Relaxed structures: In2PBi

A uniaxial stress strained In2PBi along [11-20]. Positive strain is tensile. Indices refer to the conventional cell of the ordered crystal (R3m). The atoms and the rest of the lattice relaxed, so that the only stress is the imposed one.

In2PBi (R3m), -0.8% uniaxial strain along [11-20], relaxed in PBEsol (VASP):
{"group": "Cm", "cell": {"a": 7.702, "b": 4.392, "c": 7.821, "beta": 109.41}, "sites": [["Bi", "2a", 0.3769, 0, 0.1326], ["In", "2a", 0.0094, 0.5, 0.5274], ["In", "2a", 0.4902, 0.5, 0.9675], ["P", "2a", 0.3735, 0.5, 0.6225]]}

In2PBi (R3m), -1.6% uniaxial strain along [11-20], relaxed in PBEsol (VASP):
{"group": "Cm", "cell": {"a": 7.733, "b": 4.357, "c": 7.845, "beta": 109.66}, "sites": [["Bi", "2a", 0.3766, 0, 0.133], ["In", "2a", 0.0094, 0.5, 0.5273], ["In", "2a", 0.4911, 0.5, 0.9671], ["P", "2a", 0.3729, 0.5, 0.6226]]}

In2PBi (R3m), -2.4% uniaxial strain along [11-20], relaxed in PBEsol (VASP):
{"group": "Cm", "cell": {"a": 7.763, "b": 4.321, "c": 7.87, "beta": 109.9}, "sites": [["Bi", "2a", 0.1236, 0.5, 0.8666], ["In", "2a", 0.0078, 0, 0.0333], ["In", "2a", 0.4907, 0, 0.4728], ["P", "2a", 0.1279, 0, 0.3772]]}

In2PBi (R3m), -2.4% uniaxial strain along [11-20], other dimensions held, relaxed in PBEsol (VASP):
{"group": "Cm", "cell": {"a": 7.669, "b": 4.321, "c": 7.798, "beta": 109.14}, "sites": [["Bi", "2a", 0.1246, 0.5, 0.866], ["In", "2a", 0.0097, 0, 0.0336], ["In", "2a", 0.4892, 0, 0.4729], ["P", "2a", 0.1264, 0, 0.3775]]}
